Relaxed structures: NdLiOS

In NdLiOS, every Nd atom was replaced by Fe, La or Pr. Each began in the structure of NdLiOS, and the atoms and the lattice relaxed within its symmetry.

LaLiOS (P4/nmm), held on the lattice of NdLiOS, relaxed in PBEsol (VASP):
{"group": "P4/nmm", "origin": 2, "cell": {"a": 3.866, "c": 8.542}, "sites": [["La", "2c", 0.25, 0.25, 0.8509], ["Li", "2b", 0.25, 0.75, 0.5], ["O", "2a", 0.25, 0.75, 0], ["S", "2c", 0.25, 0.25, 0.3379]]}
